Relaxed structures from a DFT study of interstitial Mg in La2O3 (P-3m1)

They can include metastable forms and reference structures, such as a clean host or a free molecule. Learned potentials proposed many of the starting structures, and made any amorphous part.

A periodic cell (La48MgO72, charge +2), relaxed in r2SCAN:
121
Lattice="-11.8058 -6.8161 0 0 -13.6322 0 -7.8705 0 12.2532" pbc="T T T"
O -5.92 -3.442 0.211
La -11.792 -18.211 1.471
La -5.92 -14.832 1.539
La -11.817 -11.365 1.483
La -7.898 -11.379 1.487
La -3.971 -11.399 1.474
La -9.846 -7.981 1.486
La -1.985 -7.946 1.474
La -7.843 -4.549 1.543
La -3.984 -4.54 1.54
La -1.945 -1.134 1.547
La -9.9 -14.762 1.553
La -5.909 -8.018 1.552
O -11.848 -15.937 2.139
O -5.942 -12.54 2.138
O -1.978 -12.489 2.133
O -3.925 -9.13 2.142
O -9.818 -5.712 2.144
O -1.989 -5.67 2.14
O -7.931 -15.902 2.176
O -9.862 -12.508 2.164
O -11.81 -9.099 2.161
O -7.881 -9.115 2.162
O -5.91 -5.751 2.188
O -3.911 -2.265 2.181
O -11.771 -18.223 3.919
O -13.79 -14.736 3.933
O -11.819 -11.364 3.943
O -7.9 -11.38 3.947
O -3.994 -11.411 3.93
O -9.84 -7.982 3.949
O -9.884 -14.778 3.969
O -5.926 -14.818 3.971
O -13.77 -7.951 3.966
O -5.904 -8.006 3.972
O -7.857 -4.553 3.977
O -3.97 -4.543 3.969
La -13.78 -19.285 4.568
La -11.862 -15.952 4.57
La -7.914 -15.912 4.632
La -13.789 -12.464 4.555
La -9.864 -12.505 4.622
La -5.965 -12.541 4.557
La -11.811 -9.102 4.622
La -7.883 -9.117 4.625
La -3.907 -9.138 4.569
La -9.809 -5.726 4.561
La -5.908 -5.731 4.636
La -3.929 -2.274 4.636
O -13.777 -17.069 5.864
O -7.921 -13.661 6.13
O -15.742 -13.645 6.144
O -13.779 -10.211 6.129
O -9.859 -10.243 6.147
O -7.858 -6.857 6.128
O -9.869 -3.432 6.143
O -3.958 -0.016 6.144
O -11.839 -13.633 6.16
O -5.917 -10.281 6.16
O -11.805 -6.821 6.156
O -5.912 -3.429 6.195
La -15.885 -18.281 7.435
La -13.789 -14.632 7.429
La -11.691 -4.633 7.452
La -9.916 -14.81 7.637
La -11.822 -11.352 7.638
La -7.907 -11.398 7.637
La -15.765 -11.348 7.634
La -9.825 -7.98 7.637
La -5.865 -8.016 7.64
La -13.776 -7.905 7.639
La -7.85 -4.572 7.635
La -5.938 -1.183 7.633
O -15.525 -16.058 8.22
O -12.057 -16.049 8.244
O -13.787 -5.437 8.242
O -13.795 -12.523 8.326
O -9.867 -12.53 8.292
O -5.909 -12.524 8.326
O -15.734 -9.084 8.289
O -11.824 -9.088 8.292
O -7.865 -9.113 8.285
O -9.848 -5.691 8.324
O -5.906 -5.732 8.287
O -7.917 -2.288 8.284
Mg -13.808 -17.039 9.161
O -17.716 -14.804 10.039
O -9.868 -14.787 10.038
O -13.779 -7.959 10.041
O -15.526 -18.058 10.099
O -13.8 -15.054 10.111
O -15.75 -11.396 10.079
O -11.841 -11.402 10.081
O -7.86 -11.388 10.078
O -17.711 -7.964 10.078
O -9.86 -7.944 10.078
O -7.897 -4.558 10.079
O -12.025 -4.437 10.105
La -17.665 -19.31 10.727
La -13.798 -12.583 10.725
La -17.745 -12.512 10.727
La -9.837 -12.494 10.73
La -15.747 -9.13 10.727
La -11.81 -9.137 10.732
La -7.915 -9.106 10.727
La -9.9 -5.66 10.727
La -7.87 -2.274 10.726
La -15.88 -15.858 10.937
La -11.706 -15.85 10.916
La -13.782 -5.829 10.914
O -17.713 -17.065 12.215
O -15.773 -13.664 12.204
O -11.825 -13.669 12.218
O -13.794 -10.273 12.235
O -17.724 -10.245 12.234
O -9.854 -10.242 12.171
O -19.652 -6.821 12.231
O -15.729 -6.827 12.202
O -11.823 -6.826 12.221
O -7.903 -6.822 12.239
O -9.857 -3.399 12.21

A periodic cell (La48MgO72, charge +2), relaxed in r2SCAN:
121
Lattice="-11.8058 -6.8161 0 0 -13.6322 0 -7.8705 0 12.2532" pbc="T T T"
O -9.841 -17.1 0.046
O -7.764 -13.606 0.014
O -9.882 -10.184 0.029
O -1.884 -10.146 0.039
O -7.884 -6.795 0.019
O -3.911 -6.821 0.018
O -1.948 -3.362 0.002
O -3.911 -13.605 0.058
La -9.673 -14.851 1.043
La -11.829 -11.213 1.32
La -2.021 -7.952 1.416
La -11.781 -18.078 1.524
La -5.875 -14.744 1.509
La -7.951 -11.395 1.55
La -3.946 -11.347 1.52
La -5.91 -7.954 1.513
La -9.836 -7.917 1.512
La -7.859 -4.534 1.519
La -3.899 -4.549 1.51
La -1.971 -1.08 1.512
O -10.023 -12.693 1.931
O -1.836 -5.702 2.15
O -7.926 -15.843 2.162
O -11.66 -15.541 2.199
O -5.924 -12.453 2.179
O -1.94 -12.444 2.165
O -11.812 -9.091 2.204
O -7.876 -9.098 2.163
O -3.917 -9.066 2.189
O -5.891 -5.665 2.154
O -9.847 -5.65 2.175
O -3.917 -2.269 2.164
Mg -11.427 -13.611 3.071
O -11.798 -18.12 3.919
O -5.919 -14.759 3.937
O -11.674 -11.675 3.921
O -9.851 -7.939 3.94
O -7.878 -4.473 3.948
O -3.939 -4.526 3.924
O -13.62 -14.686 3.963
O -7.924 -11.353 3.96
O -3.918 -11.324 3.958
O -13.761 -7.946 3.959
O -5.874 -7.93 3.951
O -10.024 -14.516 4.22
La -13.763 -19.309 4.603
La -7.945 -15.809 4.573
La -5.883 -12.473 4.609
La -11.797 -9.13 4.594
La -7.855 -9.031 4.603
La -3.884 -9.043 4.602
La -9.828 -5.673 4.606
La -5.927 -5.641 4.602
La -3.951 -2.249 4.599
La -13.837 -12.434 4.697
La -11.822 -16.004 4.808
La -9.677 -12.343 5.072
O -13.746 -17.033 6.091
O -9.852 -17.024 6.1
O -15.715 -13.599 6.115
O -7.753 -13.581 6.099
O -3.937 -13.606 6.095
O -13.72 -10.26 6.057
O -5.891 -10.187 6.144
O -9.849 -10.107 6.087
O -11.8 -6.82 6.106
O -7.859 -6.783 6.057
O -5.906 -3.387 6.138
O -11.934 -13.565 6.351
La -15.714 -18.167 7.612
La -13.777 -7.931 7.621
La -9.872 -7.939 7.596
La -5.873 -7.932 7.625
La -7.876 -4.495 7.597
La -5.891 -1.111 7.613
La -13.739 -14.688 7.66
La -9.873 -14.745 7.656
La -11.862 -11.358 7.7
La -15.784 -11.327 7.663
La -7.756 -11.292 7.71
La -11.806 -4.561 7.674
O -9.783 -12.433 8.167
O -15.721 -15.887 8.281
O -11.793 -15.916 8.291
O -5.859 -12.472 8.317
O -15.727 -9.071 8.28
O -11.843 -9.075 8.29
O -7.847 -9.016 8.29
O -13.768 -5.677 8.292
O -9.821 -5.663 8.263
O -5.93 -5.681 8.296
O -7.887 -2.218 8.264
O -13.833 -12.428 8.372
O -9.896 -7.954 10.016
O -15.713 -18.169 10.073
O -13.721 -14.731 10.085
O -9.856 -14.699 10.062
O -11.774 -11.355 10.117
O -15.792 -11.326 10.109
O -7.85 -11.325 10.082
O -17.701 -7.931 10.075
O -13.786 -7.927 10.087
O -11.811 -4.532 10.096
O -7.877 -4.471 10.059
O -17.654 -14.766 10.206
La -15.635 -15.923 10.66
La -17.759 -12.448 10.702
La -11.844 -9.066 10.724
La -7.927 -9.019 10.695
La -9.821 -5.689 10.697
La -7.872 -2.199 10.688
La -17.684 -19.296 10.764
La -11.787 -15.896 10.758
La -9.806 -12.458 10.751
La -13.796 -12.449 10.791
La -15.741 -9.064 10.755
La -13.766 -5.672 10.758
O -7.995 -6.812 12.035
O -13.762 -17.008 12.248
O -7.875 -13.588 12.245
O -13.775 -10.207 12.24

A periodic cell (La48MgO72, charge +2), relaxed in r2SCAN:
121
Lattice="-11.8058 -6.8161 0 0 -13.6322 0 -7.8705 0 12.2532" pbc="T T T"
O -9.844 -10.234 0.015
O -3.964 -6.826 0.016
O -9.835 -17.197 0.212
La -9.838 -14.802 1.526
La -5.891 -14.759 1.539
La -11.83 -11.36 1.483
La -7.905 -11.385 1.469
La -3.926 -11.397 1.464
La -9.833 -8.005 1.532
La -5.93 -7.936 1.496
La -7.959 -4.556 1.52
La -3.952 -4.52 1.48
La -1.984 -1.151 1.488
La -11.778 -18.237 1.577
La -2.086 -7.873 1.588
O -11.889 -15.889 2.021
O -9.87 -12.534 2.135
O -5.924 -12.491 2.128
O -11.82 -9.075 2.143
O -5.925 -5.671 2.147
O -7.869 -15.885 2.152
O -1.958 -12.541 2.161
O -7.846 -9.107 2.176
O -4.008 -9.101 2.162
O -9.864 -5.769 2.244
O -2.011 -5.647 2.193
O -3.941 -2.264 2.158
O -9.893 -14.815 3.926
O -11.825 -11.361 3.939
O -7.923 -11.4 3.934
O -3.899 -11.412 3.874
O -7.931 -4.509 3.941
O -3.955 -4.516 3.94
O -11.827 -18.148 3.992
O -13.807 -14.764 3.954
O -5.912 -14.783 3.963
O -13.784 -7.979 3.953
O -9.834 -8.014 3.985
O -5.926 -7.901 4.115
La -5.945 -5.559 4.522
La -13.776 -19.361 4.599
La -11.852 -15.894 4.621
La -7.892 -15.888 4.625
La -13.798 -12.476 4.636
La -9.899 -12.529 4.563
La -5.894 -12.481 4.567
La -7.889 -9.16 4.581
La -3.955 -9.182 4.565
La -11.821 -9.101 4.624
La -3.943 -2.263 4.627
La -9.862 -5.72 4.663
O -5.812 -10.362 5.905
O -15.735 -20.426 6.128
O -11.835 -13.653 6.121
O -7.93 -13.646 6.125
O -9.853 -10.297 6.144
O -13.779 -10.248 6.143
O -11.819 -6.828 6.109
O -7.948 -6.699 6.131
O -5.942 -3.416 6.115
O -13.893 -17.003 6.165
O -9.871 -17.03 6.18
O -15.663 -13.591 6.175
La -5.902 -7.746 7.11
La -7.974 -11.46 7.444
La -15.725 -18.219 7.554
La -13.872 -14.791 7.649
La -9.883 -14.798 7.637
La -15.747 -11.354 7.643
La -11.828 -11.376 7.636
La -13.762 -7.956 7.635
La -11.812 -4.56 7.646
La -7.904 -4.536 7.631
La -5.92 -1.116 7.635
La -9.761 -8.001 7.677
O -7.6 -9.128 7.976
O -16.158 -15.944 8.334
O -11.867 -15.906 8.289
O -13.789 -12.518 8.304
O -9.822 -12.499 8.334
O -5.948 -12.413 8.264
O -15.755 -9.083 8.277
O -11.784 -9.086 8.287
O -5.921 -5.763 8.277
O -13.799 -5.676 8.311
O -9.866 -5.723 8.309
O -7.885 -2.262 8.294
Mg -6.151 -9.823 9.181
O -13.833 -14.791 10.043
O -7.646 -11.041 10.008
O -15.869 -18.092 10.085
O -9.85 -14.763 10.085
O -15.797 -11.398 10.07
O -11.812 -11.376 10.062
O -17.723 -7.965 10.054
O -9.8 -8.011 10.09
O -13.8 -7.938 10.074
O -7.866 -4.563 10.064
O -11.842 -4.545 10.085
O -17.856 -15.039 10.374
La -11.816 -15.895 10.726
La -17.75 -12.605 10.693
La -13.785 -12.49 10.731
La -9.813 -12.472 10.721
La -15.761 -9.123 10.725
La -11.857 -9.103 10.723
La -13.834 -5.658 10.727
La -9.865 -5.678 10.736
La -7.88 -2.296 10.723
La -17.733 -19.38 10.8
La -15.654 -15.871 10.928
La -8.087 -9.028 11.252
O -13.795 -17.014 12.213
O -15.749 -13.649 12.222
O -11.8 -13.619 12.218
O -7.869 -13.543 12.166
O -9.936 -10.311 12.208
O -13.805 -10.224 12.183
O -15.779 -6.811 12.241
O -7.984 -6.731 12.241
O -9.859 -3.423 12.225

A periodic cell (La24MgO36), relaxed in r2SCAN:
61
Lattice="7.8705 0 -6.1266 -3.9353 6.8161 -6.1266 3.9353 6.8161 6.1266" pbc="T T T"
O 5.732 5.567 -8.365
O 3.979 9.026 -8.311
O 1.909 5.651 -8.226
La 6.009 7.883 -7.719
La 3.901 4.456 -7.649
La 2.003 7.889 -7.583
O 5.886 3.313 -6.106
O 2.014 3.371 -6.079
O 3.934 6.681 -6.069
O 7.874 6.831 -6.069
O 5.847 10.264 -6.131
O 7.819 13.602 -6.071
O 0.001 6.777 -6.047
La 0.002 9.475 -4.758
La -2.246 5.51 -4.707
La 2.238 5.506 -4.728
La 4.013 2.196 -4.592
La 7.895 2.235 -4.609
La 5.972 5.661 -4.646
La 7.807 9.038 -4.635
La 3.88 9.086 -4.607
La 5.805 12.479 -4.598
O -0.001 4.65 -4.106
O -1.832 7.905 -4.133
O 1.824 7.903 -4.122
O 7.911 4.497 -3.973
O 5.828 7.938 -3.979
O 5.948 1.094 -3.883
O 4.095 4.451 -3.948
Mg 0.002 6.882 -3.905
O 3.884 11.349 -3.893
O 7.708 11.27 -3.938
O 2.152 5.615 -2.281
O -0.032 9.289 -2.313
O 0.04 2.336 -2.163
O 5.989 5.702 -2.192
O 9.78 5.749 -2.177
O 7.838 9.008 -2.181
O 3.847 9.086 -2.187
O 3.999 2.249 -2.067
O 1.968 12.569 -2.103
La 0.029 4.691 -1.6
La 1.837 7.92 -1.594
La 2.005 1.184 -1.453
La 7.912 4.495 -1.527
La 4.023 4.587 -1.536
La 5.828 7.948 -1.53
La 9.86 8.021 -1.522
La -0.057 11.425 -1.527
La 3.869 11.371 -1.46
O 4.015 6.872 -0.01
O 1.804 10.287 0.03
O 2.081 3.547 0.051
O 5.924 3.5 0.055
O 7.874 6.822 0.138
La 1.937 5.768 1.491
La 5.951 5.791 1.526
La 3.963 9.126 1.53
O 3.939 4.761 2.176
O 1.987 8.03 2.158
O 5.927 8.018 2.248

A periodic cell (La24MgO36), relaxed in r2SCAN:
61
Lattice="7.8705 0 -6.1266 -3.9353 6.8161 -6.1266 3.9353 6.8161 6.1266" pbc="T T T"
O 5.92 5.603 -8.392
O 1.967 5.685 -8.372
O 4.044 9.068 -8.415
La 3.911 4.579 -7.668
La 5.917 7.831 -7.688
La 2.135 7.93 -7.675
O 3.978 6.801 -6.267
O 5.861 3.41 -6.204
O 7.785 6.773 -6.181
O 0.173 6.851 -6.202
O 5.908 10.155 -6.177
O 2.018 3.447 -6.124
O 2.102 10.164 -6.126
La 7.952 2.244 -4.709
La -1.984 5.589 -4.69
La 5.897 12.524 -4.681
La 4.005 2.336 -4.621
La 1.984 5.615 -4.606
La 5.991 5.681 -4.629
La 0.128 9.028 -4.592
La 3.93 9.127 -4.604
La 7.802 9.064 -4.637
O -1.919 7.866 -4.115
O 6.002 1.136 -4.05
O 0.002 4.463 -3.959
O 7.958 4.508 -4.025
O 3.987 4.613 -3.961
O 5.853 7.926 -3.957
O 7.845 11.372 -4.038
O 2.066 7.876 -3.923
O 3.914 11.408 -3.933
O 4.191 2.378 -2.201
O 1.975 5.622 -2.154
O 6.003 5.694 -2.181
O 0.025 8.916 -2.185
O 7.761 9.149 -2.211
O 9.858 5.675 -2.066
O 3.923 9.129 -2.145
O 0.092 2.134 -1.974
O 1.931 12.617 -2.005
La 7.913 4.493 -1.554
La 0.01 4.502 -1.524
La 4.026 4.617 -1.502
La 2.011 7.886 -1.479
La 5.869 7.967 -1.505
La 9.602 8.044 -1.462
La 3.94 11.387 -1.517
La 2.404 1.344 -1.353
La -0.008 11.081 -1.431
O 2.226 3.385 -0.059
O 1.874 10.167 -0.069
O 3.994 6.817 -0.048
O 7.865 6.965 -0.028
La 2.146 5.714 1.613
La 5.866 5.766 1.586
La 3.966 8.957 1.581
O 1.819 8.032 2.191
O 4.028 4.347 2.257
O 6.086 8.061 2.325
Mg 4.128 6.898 3.89
O 3.895 6.727 5.997

A periodic cell (La24MgO36, charge +2), relaxed in HSE06:
61
Lattice="7.8705 0 -6.1266 -3.9353 6.8161 -6.1266 3.9353 6.8161 6.1266" pbc="T T T"
Mg 3.939 6.819 -9.192
O 2.205 5.812 -8.248
O 5.673 5.823 -8.247
O 3.932 8.82 -8.248
La 3.94 4.415 -7.409
La 1.854 8.017 -7.407
La 6.015 8.023 -7.405
O 5.903 3.413 -6.128
O 0.004 6.815 -6.128
O 5.902 10.225 -6.128
O 3.936 6.817 -5.859
La 7.867 2.405 -4.85
La -1.852 5.619 -4.851
La 5.793 12.43 -4.848
La 2.022 5.693 -4.552
La 5.867 5.723 -4.551
La 3.918 9.038 -4.551
La 4.025 2.18 -4.539
La -0.127 9.057 -4.54
La 7.909 9.215 -4.539
O 6.132 1 -4.011
O 7.848 4.516 -3.953
O -0.014 4.58 -3.954
O -2.202 7.824 -4.016
O 3.973 11.357 -3.953
O 7.878 11.629 -4.012
O 3.947 4.475 -3.938
O 1.902 7.98 -3.939
O 5.958 7.998 -3.939
O 3.949 2.24 -2.176
O -0.012 2.344 -2.191
O 9.785 5.636 -2.193
O -0.037 9.095 -2.177
O 7.895 9.119 -2.177
O 2.035 12.473 -2.189
O 1.957 5.687 -2.147
O 5.905 5.67 -2.147
O 3.945 9.098 -2.147
La 1.913 1.128 -1.579
La 7.834 4.421 -1.589
La -0.09 4.641 -1.591
La 9.875 7.911 -1.579
La 0.018 11.413 -1.58
La 4.065 11.393 -1.591
La 3.92 4.54 -1.495
La 5.917 7.943 -1.496
La 1.97 7.973 -1.495
O 1.955 3.398 0.043
O 5.913 3.394 -0.05
O -0.018 6.821 -0.047
O 3.937 6.819 -0.001
O 7.888 6.811 0.043
O 1.961 10.241 0.046
O 5.917 10.241 -0.048
La 1.954 5.692 1.492
La 5.902 5.665 1.493
La 3.952 9.096 1.492
O 3.928 4.537 2.143
O 5.915 7.95 2.144
O 1.967 7.964 2.144
O 3.933 6.817 5.856

A periodic cell (La24MgO36), relaxed in HSE06:
61
Lattice="7.8705 0 -6.1266 -3.9353 6.8161 -6.1266 3.9353 6.8161 6.1266" pbc="T T T"
O 1.541 5.549 -8.364
O 5.879 5.683 -8.255
O 3.9 9.064 -8.145
La 3.777 4.556 -7.715
La 1.857 7.877 -7.731
La 5.989 7.988 -7.637
O 6.133 10.133 -6.337
O 3.677 6.689 -6.203
O 2.031 3.394 -6.092
O 6.009 3.386 -6.085
O -0.1 6.959 -6.131
La 3.857 8.893 -4.952
La 5.973 12.618 -4.922
La 3.907 2.244 -4.681
La 0.026 9.099 -4.659
O 3.95 11.293 -4.653
La 7.876 2.304 -4.589
La 2.053 5.647 -4.559
La 5.946 5.561 -4.627
La 7.73 9.194 -4.588
La -2.051 5.814 -4.483
O -0.039 4.572 -4.178
O 5.796 7.751 -4.141
O 5.93 1.103 -3.982
O 2.027 7.928 -3.97
O 7.885 11.559 -3.983
O 3.971 4.515 -3.94
O 7.924 4.529 -3.882
O -1.981 8.039 -3.878
Mg 5.09 10.637 -3.115
O 3.886 2.255 -2.259
O 0.073 9.051 -2.26
O 0.013 2.322 -2.238
O 1.985 5.667 -2.192
O 7.958 9.098 -2.166
O 3.849 9.43 -2.169
O 2.054 12.455 -2.18
O 5.932 5.664 -2.124
O 9.844 5.703 -2.067
La 5.898 8.013 -1.62
La 9.841 8.018 -1.563
La 0.022 11.294 -1.583
La 1.945 1.152 -1.538
La 3.961 4.501 -1.524
La 7.88 4.541 -1.462
La 0.005 4.574 -1.526
La 2.024 7.986 -1.542
La 3.676 11.491 -0.84
O 5.694 3.244 -0.079
O 0.048 6.702 -0.064
O 3.943 6.951 -0.065
O 0.066 0.085 0.023
O 1.924 3.4 -0.024
O 7.864 7.008 -0.038
O 1.808 10.243 -0.025
La 1.935 5.715 1.518
La 5.927 5.69 1.492
La 3.932 9.015 1.533
O 3.93 4.593 2.121
O 1.951 7.951 2.15
O 5.875 7.913 2.171

A periodic cell (La24MgO36, charge +1, net moment 1 μB), relaxed in HSE06:
61
Lattice="7.8705 0 -6.1266 -3.9353 6.8161 -6.1266 3.9353 6.8161 6.1266" pbc="T T T"
O 3.879 6.786 -12.16
O 2.049 5.708 -8.308
O 5.958 5.731 -8.277
O 3.835 9.131 -8.252
La 4.031 4.551 -7.671
La 5.874 8.028 -7.686
La 2.024 7.841 -7.459
O 6.086 3.279 -6.459
O 0.042 6.855 -6.188
O 1.924 3.429 -6.088
O 3.971 6.84 -6.147
O 5.941 10.288 -6.142
O 2.078 10.25 -5.863
La 3.85 2.143 -5.136
La 7.946 2.17 -4.763
La 6.001 5.848 -4.831
La -1.903 5.667 -4.617
La 7.904 9.058 -4.569
La 3.909 9.162 -4.589
La 5.971 12.547 -4.571
La 2.148 5.546 -4.513
La 0.089 9.036 -4.537
O 4.228 4.318 -4.342
O 5.808 1.416 -3.955
O 7.584 4.331 -3.958
O 0.069 4.557 -3.968
O 5.853 7.995 -4.012
O 2.008 7.852 -3.931
O -1.927 7.951 -3.939
O 7.935 11.34 -3.935
O 4.024 11.407 -3.873
Mg 5.62 3.458 -3.125
O 0.138 2.186 -2.273
O 5.715 5.332 -2.186
O 9.912 5.605 -2.184
O 0.044 9.097 -2.163
O 3.957 9.079 -2.173
O 2.108 5.603 -2.133
O 1.994 12.527 -2.141
O 4.187 2.531 -1.975
O 7.831 9.083 -2.044
La 5.884 7.758 -1.679
La 2.17 1.22 -1.607
La 0.021 4.452 -1.573
La 9.918 7.953 -1.631
La 2.014 7.933 -1.497
La 3.999 11.343 -1.471
La 0.047 11.359 -1.486
La 7.935 4.618 -1.433
La 3.834 4.621 -0.932
O 4.039 6.917 -0.061
O 1.867 3.354 -0.009
O 7.867 6.689 -0.01
O 0.06 6.798 0.032
O 2.01 10.246 -0.003
La 4.022 9.071 1.451
La 5.971 5.644 1.613
La 1.758 5.686 1.637
O 3.887 4.56 2.021
O 2.051 7.974 2.122
O 6.072 7.968 2.142

A periodic cell (La24MgO36, charge +2), relaxed in DD-RSH-CAM:
61
Lattice="7.8705 0 -6.1266 -3.9353 6.8161 -6.1266 3.9353 6.8161 6.1266" pbc="T T T"
Mg 3.939 6.819 -9.192
O 2.21 5.814 -8.25
O 5.669 5.827 -8.249
O 3.931 8.814 -8.25
La 3.942 4.415 -7.414
La 1.854 8.016 -7.413
La 6.014 8.024 -7.41
O 5.903 3.413 -6.128
O 0.004 6.815 -6.128
O 5.902 10.225 -6.128
O 3.936 6.817 -5.854
La 7.866 2.405 -4.845
La -1.852 5.62 -4.845
La 5.794 12.429 -4.843
La 4.026 2.181 -4.534
La 2.023 5.694 -4.545
La 5.865 5.724 -4.544
La 3.918 9.036 -4.544
La -0.127 9.057 -4.535
La 7.908 9.215 -4.535
O 6.137 0.996 -4.009
O 7.848 4.514 -3.951
O -0.016 4.582 -3.952
O -2.208 7.822 -4.014
O 3.976 11.357 -3.951
O 7.879 11.635 -4.009
O 3.947 4.476 -3.934
O 1.902 7.979 -3.935
O 5.958 7.998 -3.936
O 3.951 2.238 -2.177
O -0.011 2.343 -2.194
O 9.785 5.637 -2.196
O -0.04 9.094 -2.178
O 7.895 9.121 -2.178
O 2.034 12.473 -2.192
O 1.957 5.687 -2.147
O 5.905 5.67 -2.148
O 3.945 9.098 -2.147
La 1.912 1.126 -1.585
La 7.835 4.421 -1.594
La -0.09 4.641 -1.595
La 9.876 7.91 -1.586
La 0.018 11.415 -1.586
La 4.065 11.394 -1.596
La 3.92 4.539 -1.499
La 5.918 7.943 -1.5
La 1.969 7.973 -1.499
O 5.916 3.39 -0.051
O 5.919 10.245 -0.05
O 1.953 3.394 0.044
O -0.023 6.821 -0.049
O 3.937 6.819 -0.002
O 7.893 6.811 0.044
O 1.959 10.245 0.048
La 1.953 5.691 1.496
La 5.903 5.664 1.497
La 3.952 9.097 1.496
O 3.928 4.536 2.143
O 5.916 7.95 2.144
O 1.966 7.965 2.144
O 3.933 6.817 5.85

A periodic cell (La24MgO36), relaxed in DD-RSH-CAM:
61
Lattice="7.8705 0 -6.1266 -3.9353 6.8161 -6.1266 3.9353 6.8161 6.1266" pbc="T T T"
O 1.538 5.541 -8.376
O 5.876 5.685 -8.254
O 3.905 9.066 -8.135
La 3.767 4.548 -7.719
La 1.853 7.871 -7.735
La 5.995 7.991 -7.64
O 6.152 10.124 -6.335
O 3.652 6.69 -6.206
O 2.041 3.394 -6.097
O 6.033 3.385 -6.075
O -0.113 6.96 -6.134
La 3.853 8.883 -4.949
La 5.978 12.621 -4.915
La 3.914 2.247 -4.677
La 0.025 9.095 -4.656
O 3.947 11.289 -4.661
La 7.875 2.308 -4.577
La 2.052 5.645 -4.557
La 5.956 5.552 -4.617
La 7.723 9.196 -4.576
La -2.057 5.821 -4.472
O -0.045 4.569 -4.199
O 5.793 7.745 -4.151
O 5.931 1.1 -3.979
O 2.03 7.929 -3.969
O 7.881 11.558 -3.981
O 3.978 4.519 -3.938
O 7.929 4.535 -3.87
O -1.982 8.041 -3.868
Mg 5.052 10.651 -3.115
O 3.886 2.259 -2.264
O 0.074 9.053 -2.261
O 0.016 2.323 -2.247
O 1.992 5.664 -2.194
O 7.959 9.095 -2.157
O 3.849 9.432 -2.176
O 2.056 12.459 -2.183
O 5.937 5.658 -2.12
O 9.837 5.704 -2.066
La 2.029 7.985 -1.554
La 5.896 8.018 -1.626
La 9.845 8.024 -1.568
La 0.02 11.301 -1.588
La 1.946 1.158 -1.542
La 3.962 4.495 -1.53
La 7.884 4.538 -1.463
La 0.007 4.577 -1.531
La 3.67 11.495 -0.833
O 5.684 3.228 -0.082
O 0.058 6.689 -0.069
O 3.939 6.965 -0.067
O 0.058 0.096 0.031
O 1.925 3.396 -0.023
O 7.876 7.013 -0.03
O 1.804 10.248 -0.03
La 1.939 5.715 1.525
La 5.927 5.691 1.498
La 3.932 9.009 1.531
O 3.936 4.593 2.118
O 1.954 7.948 2.153
O 5.88 7.91 2.167

A periodic cell (La24MgO36, charge +1, net moment 1 μB), relaxed in DD-RSH-CAM:
61
Lattice="7.8705 0 -6.1266 -3.9353 6.8161 -6.1266 3.9353 6.8161 6.1266" pbc="T T T"
O 2.052 5.711 -8.318
O 5.958 5.73 -8.281
O 3.841 9.119 -8.244
La 4.032 4.559 -7.668
La 5.864 8.031 -7.69
La 2.022 7.843 -7.469
O 6.112 3.261 -6.481
O 3.968 6.839 -6.153
O 0.039 6.861 -6.194
O 1.92 3.435 -6.087
O 5.946 10.304 -6.132
O 7.79 13.593 -6.022
O 2.086 10.258 -5.854
La 3.852 2.138 -5.151
La 6.003 5.854 -4.815
La 7.937 2.161 -4.75
La -1.898 5.658 -4.605
La 7.902 9.07 -4.552
La 3.913 9.169 -4.587
La 5.971 12.542 -4.574
La 2.16 5.543 -4.512
La 0.082 9.026 -4.538
O 4.237 4.307 -4.355
O 7.569 4.323 -3.956
O 0.078 4.561 -3.965
O 5.855 7.999 -4.006
O 5.797 1.442 -3.948
O -1.928 7.939 -3.933
O 2.009 7.855 -3.927
O 7.937 11.345 -3.922
O 4.02 11.406 -3.868
Mg 5.583 3.46 -3.126
O 0.15 2.192 -2.281
O 5.704 5.315 -2.196
O 9.911 5.594 -2.187
O 0.043 9.09 -2.165
O 3.956 9.078 -2.176
O 2.124 5.613 -2.135
O 1.991 12.532 -2.145
O 4.193 2.546 -1.965
O 7.832 9.083 -2.027
La 5.874 7.747 -1.678
La 2.182 1.224 -1.613
La 0.03 4.46 -1.572
La 9.935 7.949 -1.635
La 2.02 7.936 -1.51
La 4 11.343 -1.483
La 0.047 11.354 -1.499
La 7.924 4.606 -1.447
La 3.829 4.627 -0.917
O 4.048 6.922 -0.064
O 1.857 3.351 -0.015
O 7.859 6.682 -0.018
O 2.019 10.25 -0.007
O 0.056 6.799 0.057
La 4.029 9.073 1.46
La 5.973 5.649 1.612
La 1.74 5.683 1.643
O 3.886 4.553 2.003
O 2.047 7.975 2.117
O 6.085 7.978 2.143
